Tetragonal Nb4Si4BiSb3 from first principles

This crystal was built from NbSiSb (P4/nmm) by replacing 25% of the Sb by Bi in an ordered pattern.

How was it computed?
VASP relaxed the cell in r2SCAN, with PBE PAW potentials (Si, Nb_sv, Sb, Bi_d), a 450 eV cutoff, Gaussian smearing of 0.1 eV. A copy was also relaxed with PBEsol (VASP) and the machine-learned potential PET-OMat-S.

Computing times, on virtual CPUs of a shared Intel Xeon server
Method | k-points | One run
r2SCAN (VASP) | 6×6×6 | not given
r2SCAN (GPAW) | 6×6×6 | 7.6 min on 8 CPUs
PBEsol (VASP) | 6×6×6 | not given
PET-OMat-S | n/a | under 1 s on 1 CPU
One run is the wall time to compute the 12-atom cell from scratch, at fixed geometry with those k-points, plus any analysis of its bands, orbitals and charges, which differs between methods.

The density of states is a broadened average over interpolated bands, and can be 20% or more from the value at the Fermi level itself.

Where are the atoms?
The crystal is tetragonal, I4mm (No. 107), with a = 5.192 Å, c = 16.540 Å. Its sites are Si 8c (0.250, 0.250, 0.2502); Nb 2a (0, 0, 0.8681), 2a (0, 0, 0.3692), 4b (0, 1/2, 0.1324); Bi 2a (0, 0, 0.0579); Sb 2a (0, 0, 0.5597), 4b (0, 1/2, 0.4398).

What does the calculation predict?
Method | Formation energy (eV/atom) | Volume per atom (Å³) | Bulk modulus (GPa) | Density of states within 0.4 eV of E_F (states/eV per atom)
r2SCAN | −0.394 | 18.58 | n/a | 0.22
PBEsol | −0.458 | 18.18 | n/a | 0.24
PET-OMat-S | −0.355 | 18.91 | 125 | n/a

It has no band gap in r2SCAN, and the states at the Fermi level are mainly Nb d.

What is known of its stability?
At 0 K, PET-OMat-S finds no imaginary vibration in a supercell of 48 atoms. Its r2SCAN energy of mixing from NbSiSb and NbSiBi in the P4/nmm structure is +7 meV/atom.